Relaxed structures: AuIn2

Films of AuIn2 with (110) faces were cut to different thicknesses. Each has the bulk's composition, and bare surfaces. The in-plane lattice was held at the bulk's, and all atoms relaxed.

The (110) surface of AuIn2 (Fm-3m), 4.6 Å film, relaxed in PBEsol (GPAW):
6
Lattice="4.6171 0 0 0 6.5295 0 0 0 15.3086" pbc="T T F"
In 0 1.619 6.424
In 0 4.91 6.424
Au 2.309 3.265 6.57
Au 0 0 8.738
In 2.309 1.645 8.885
In 2.309 4.884 8.885

The (110) surface of AuIn2 (Fm-3m), 6.9 Å film, relaxed in PBEsol (GPAW):
9
Lattice="4.6171 0 0 0 6.5295 0 0 0 17.6171" pbc="T T F"
In 0 1.61 6.385
In 0 4.919 6.385
Au 2.309 3.265 6.557
Au 0 0 8.809
In 2.309 1.616 8.809
In 2.309 4.914 8.809
Au 2.309 3.265 11.06
In 0 1.61 11.232
In 0 4.919 11.232

The (110) surface of AuIn2 (Fm-3m), 9.2 Å film, relaxed in PBEsol (GPAW):
12
Lattice="4.6171 0 0 0 6.5295 0 0 0 19.9257" pbc="T T F"
In 0 1.558 6.332
In 0 4.972 6.332
Au 2.309 3.265 6.52
In 2.309 1.618 8.767
In 2.309 4.911 8.767
Au 0 0 8.851
Au 2.309 3.265 11.075
In 0 1.646 11.159
In 0 4.883 11.159
Au 0 0 13.406
In 2.309 1.707 13.593
In 2.309 4.823 13.593

The (110) surface of AuIn2 (Fm-3m), 11.5 Å film, relaxed in PBEsol (GPAW):
15
Lattice="4.6171 0 0 0 6.5295 0 0 0 22.2343" pbc="T T F"
In 0 1.585 6.351
In 0 4.944 6.351
Au 2.309 3.265 6.548
Au 0 0 8.808
In 2.309 1.616 8.779
In 2.309 4.914 8.779
In 0 1.649 11.117
Au 2.309 3.265 11.117
In 0 4.881 11.117
Au 0 0 13.426
In 2.309 1.616 13.455
In 2.309 4.914 13.455
Au 2.309 3.265 15.686
In 0 1.585 15.883
In 0 4.944 15.883
